LaCo2SiAs (I4mm)

LaCo2SiAs was derived from LaCo2Ge2 (I4/mmm) by replacing 50% of the Ge by Si in an ordered pattern, then replacing Ge by As.

r2SCAN: meta-GGA DFT (our DFT code), gave the structure
PBEsol: plane-wave DFT (our DFT code), relaxed for itself
PET-OMat-S: machine-learned potential, relaxed for itself

Computing times, on virtual CPUs of a shared AMD EPYC server
Method | k-points | One run
r2SCAN (our DFT code) | 10×10×10 | 2 min on 1 CPU
PBEsol (our DFT code) | 10×10×10 | 2 min on 1 CPU
mBEEF (VASP) | 10×10×10 | not given
r2SCAN+SOC (VASP) | 10×10×10 | not given
r2SCAN+rVV10 (our DFT code) | 10×10×10 | 78 s on 1 CPU
HSE06 (our DFT code) | 8×8×8 | 4.2 min on 8 CPUs
PET-OMat-S | n/a | under 1 s on 1 CPU
PBEsol+DMFT (w2dynamics) | 10×10×10 | not given
One run is the wall time to compute the 5-atom cell from scratch, at fixed geometry with those k-points, plus any analysis of its bands, orbitals and charges, which differs between methods. DMFT's k-points and times are for primitive cells, which can have fewer atoms, and one run covers its bands and all the iterations of its loop.

r2SCAN tends to overstate a metal's moments. The density of states is a broadened average over interpolated bands, and can be 20% or more from the value at the Fermi level itself. Bulk LaCo2SiAs was computed with parallel spins. At its relaxed geometry under PBEsol, one antiparallel start ends within 15 meV per magnetic atom, so the true order is left open. That test may not hold for r2SCAN, which finds much larger moments.

Property | Method and value
Formation energy (eV/atom) | r2SCAN gives −0.744, PBEsol gives −0.804, PET-OMat-S gives −0.757
Spin moment per atom (μB) | r2SCAN gives 0.34, PBEsol gives 0.25
Volume per atom (Å³) | r2SCAN gives 16.59, PBEsol gives 16.01, PET-OMat-S gives 16.66
Bulk modulus (GPa) | PBEsol gives 127, PET-OMat-S gives 109
Density of states at E_F (states/eV per atom) | r2SCAN gives 0.50, PBEsol gives 0.67
Shear modulus (GPa) | PBEsol gives 74, PET-OMat-S gives 64

It has no band gap in r2SCAN, and the states at the Fermi level are mainly Co d and La d. Dynamical mean-field theory (PBEsol+DMFT in w2dynamics; U = 7.3 eV and J = 0.88 eV on Co d; a static U of 2 eV on As p; no 4f states) describes the paramagnet at 600 K. Such results depend on U and J, and some true Mott insulators stay metals. The paramagnet is a metal whose quasiparticles are damped, so its mass enhancement is rough. It has a mass enhancement of 1.8 and no large unscreened d moment.

At 0 K, r2SCAN finds no imaginary vibration at the zone centre.

The crystal is tetragonal (I4mm). Its primitive cell in extended XYZ format, in Å:
5
Lattice="0 4.0817 0 -4.0817 0 0 2.0409 2.0409 4.9794" pbc="T T T"
Co 0 2.041 2.529
Co -2.041 4.082 2.529
Si 0 4.082 3.548
As -2.041 2.041 1.356
La -2.041 2.041 4.977